Relaxed structures: SnPtO4

In SnPtO4, every Sn atom was replaced by Si, Ge or Pb. Each began in the structure of SnPtO4, and the atoms and the lattice relaxed within its symmetry.

SnPtO4 (P2/m), relaxed in r2SCAN-L (VASP):
{"group": "P2/m", "cell": {"a": 4.626, "b": 3.223, "c": 4.699, "beta": 90.43}, "sites": [["O", "2m", 0.2862, 0, 0.3243], ["O", "2n", 0.21, 0.5, 0.8373], ["Pt", "1a", 0, 0, 0], ["Sn", "1h", 0.5, 0.5, 0.5]]}

SnPtO4 (P2/m), relaxed in AM05 (SIESTA):
{"group": "P2/m", "cell": {"a": 4.619, "b": 3.218, "c": 4.652, "beta": 90.65}, "sites": [["O", "2m", 0.2617, 0, 0.3421], ["O", "2n", 0.2272, 0.5, 0.8673], ["Pt", "1a", 0, 0, 0], ["Sn", "1h", 0.5, 0.5, 0.5]]}

SiPtO4 (P2/m), relaxed in r2SCAN-L (VASP):
{"group": "P2/m", "cell": {"a": 4.378, "b": 2.919, "c": 4.449, "beta": 90.33}, "sites": [["O", "2m", 0.3136, 0, 0.6683], ["O", "2n", 0.2293, 0.5, 0.206], ["Pt", "1a", 0, 0, 0], ["Si", "1h", 0.5, 0.5, 0.5]]}

SiPtO4 (P2/m), relaxed in AM05 (SIESTA):
{"group": "P2/m", "cell": {"a": 4.309, "b": 2.92, "c": 4.442, "beta": 90.49}, "sites": [["O", "2m", 0.3015, 0, 0.6606], ["O", "2n", 0.2392, 0.5, 0.1895], ["Pt", "1a", 0, 0, 0], ["Si", "1h", 0.5, 0.5, 0.5]]}

GePtO4 (P2/m), relaxed in r2SCAN (GPAW):
{"group": "P2/m", "cell": {"a": 4.441, "b": 3.026, "c": 4.512, "beta": 90.14}, "sites": [["Ge", "1h", 0.5, 0.5, 0.5], ["O", "2m", 0.3036, 0, 0.6745], ["O", "2n", 0.2166, 0.5, 0.1884], ["Pt", "1a", 0, 0, 0]]}

GePtO4 (P2/m), relaxed in r2SCAN-L (VASP):
{"group": "P2/m", "cell": {"a": 4.451, "b": 3.048, "c": 4.558, "beta": 90.23}, "sites": [["Ge", "1h", 0.5, 0.5, 0.5], ["O", "2m", 0.2975, 0, 0.6668], ["O", "2n", 0.2275, 0.5, 0.1801], ["Pt", "1a", 0, 0, 0]]}

GePtO4 (P2/m), relaxed in AM05 (SIESTA):
{"group": "P2/m", "cell": {"a": 4.404, "b": 3.054, "c": 4.552, "beta": 90.31}, "sites": [["Ge", "1h", 0.5, 0.5, 0.5], ["O", "2m", 0.2823, 0, 0.658], ["O", "2n", 0.238, 0.5, 0.1601], ["Pt", "1a", 0, 0, 0]]}

PbPtO4 (P2/m), relaxed in r2SCAN (GPAW):
{"group": "P2/m", "cell": {"a": 4.72, "b": 3.267, "c": 4.789, "beta": 91.02}, "sites": [["O", "2m", 0.2588, 0, 0.3309], ["O", "2n", 0.2118, 0.5, 0.8611], ["Pb", "1h", 0.5, 0.5, 0.5], ["Pt", "1a", 0, 0, 0]]}

PbPtO4 (P2/m), relaxed in r2SCAN-L (VASP):
{"group": "P2/m", "cell": {"a": 4.769, "b": 3.3, "c": 4.8, "beta": 91.25}, "sites": [["O", "2m", 0.2488, 0, 0.341], ["O", "2n", 0.2196, 0.5, 0.8729], ["Pb", "1h", 0.5, 0.5, 0.5], ["Pt", "1a", 0, 0, 0]]}

PbPtO4 (P2/m), held on the lattice of SnPtO4, relaxed in r2SCAN (GPAW):
{"group": "P2/m", "cell": {"a": 4.636, "b": 3.192, "c": 4.639, "beta": 90.52}, "sites": [["O", "2m", 0.3467, 0, 0.2442], ["O", "2n", 0.1228, 0.5, 0.772], ["Pb", "1h", 0.5, 0.5, 0.5], ["Pt", "1a", 0, 0, 0]]}

PbPtO4 (P2/m), held on the lattice of SnPtO4, relaxed in r2SCAN-L (VASP):
{"group": "P2/m", "cell": {"a": 4.625, "b": 3.222, "c": 4.7, "beta": 90.42}, "sites": [["O", "2m", 0.2385, 0, 0.3507], ["O", "2n", 0.2341, 0.5, 0.8837], ["Pb", "1h", 0.5, 0.5, 0.5], ["Pt", "1a", 0, 0, 0]]}

PbPtO4 (P2/m), held on the lattice of SnPtO4, relaxed in AM05 (SIESTA):
{"group": "P2/m", "cell": {"a": 4.619, "b": 3.218, "c": 4.652, "beta": 90.65}, "sites": [["O", "2m", 0.2217, 0, 0.3591], ["O", "2n", 0.2379, 0.5, 0.901], ["Pb", "1h", 0.5, 0.5, 0.5], ["Pt", "1a", 0, 0, 0]]}
